Relaxed structures: AgInGeS4

In AgInGeS4, every Ag atom was replaced by Na or Au. Each began in the structure of AgInGeS4, and the atoms and the lattice relaxed within its symmetry.

AgInGeS4 (I-4), relaxed in WC (GPAW):
{"group": "I-4", "cell": {"a": 5.773, "c": 10.012}, "sites": [["Ag", "2a", 0, 0, 0], ["Ge", "2d", 0, 0.5, 0.75], ["In", "2b", 0, 0, 0.5], ["S", "8g", 0.2382, 0.2583, 0.642]]}

NaInGeS4 (I-4), relaxed in r2SCAN (VASP):
{"group": "I-4", "cell": {"a": 6.37, "c": 9.187}, "sites": [["Ge", "2d", 0, 0.5, 0.75], ["In", "2b", 0, 0, 0.5], ["Na", "2a", 0, 0, 0], ["S", "8g", 0.2014, 0.2638, 0.6399]]}

NaInGeS4 (I-4), relaxed in WC (GPAW):
{"group": "I-4", "cell": {"a": 6.361, "c": 9.089}, "sites": [["Ge", "2d", 0, 0.5, 0.75], ["In", "2b", 0, 0, 0.5], ["Na", "2a", 0, 0, 0], ["S", "8g", 0.2038, 0.2592, 0.6427]]}

AuInGeS4 (I-4), relaxed in HSE06 (VASP):
{"group": "I-4", "cell": {"a": 5.79, "c": 10.176}, "sites": [["Au", "2a", 0, 0, 0], ["Ge", "2d", 0, 0.5, 0.75], ["In", "2b", 0, 0, 0.5], ["S", "8g", 0.2323, 0.2637, 0.6397]]}

AuInGeS4 (I-4), relaxed in r2SCAN (VASP):
{"group": "I-4", "cell": {"a": 5.746, "c": 10.222}, "sites": [["Au", "2a", 0, 0, 0], ["Ge", "2d", 0, 0.5, 0.75], ["In", "2b", 0, 0, 0.5], ["S", "8g", 0.2373, 0.2613, 0.6409]]}

AuInGeS4 (I-4), relaxed in WC (GPAW):
{"group": "I-4", "cell": {"a": 5.661, "c": 10.233}, "sites": [["Au", "2a", 0, 0, 0], ["Ge", "2d", 0, 0.5, 0.75], ["In", "2b", 0, 0, 0.5], ["S", "8g", 0.2447, 0.7454, 0.857]]}

AuInGeS4 (I-4), held on the lattice of AgInGeS4, relaxed in HSE06 (VASP):
{"group": "I-4", "cell": {"a": 5.936, "c": 9.973}, "sites": [["Au", "2a", 0, 0, 0], ["Ge", "2d", 0, 0.5, 0.75], ["In", "2b", 0, 0, 0.5], ["S", "8g", 0.2261, 0.2686, 0.6373]]}

AuInGeS4 (I-4), held on the lattice of AgInGeS4, relaxed in PBEsol (Quantum ESPRESSO):
{"group": "I-4", "cell": {"a": 5.772, "c": 10.007}, "sites": [["Au", "2a", 0, 0, 0], ["Ge", "2d", 0, 0.5, 0.75], ["In", "2b", 0, 0, 0.5], ["S", "8g", 0.2383, 0.741, 0.8592]]}

AuInGeS4 (I-4), held on the lattice of AgInGeS4, relaxed in r2SCAN (VASP):
{"group": "I-4", "cell": {"a": 5.9, "c": 9.952}, "sites": [["Au", "2a", 0, 0, 0], ["Ge", "2d", 0, 0.5, 0.75], ["In", "2b", 0, 0, 0.5], ["S", "8g", 0.2313, 0.2665, 0.6388]]}

AuInGeS4 (I-4), held on the lattice of AgInGeS4, relaxed in WC (GPAW):
{"group": "I-4", "cell": {"a": 5.774, "c": 10.012}, "sites": [["Au", "2a", 0, 0, 0], ["Ge", "2d", 0, 0.5, 0.75], ["In", "2b", 0, 0, 0.5], ["S", "8g", 0.2407, 0.7411, 0.8583]]}
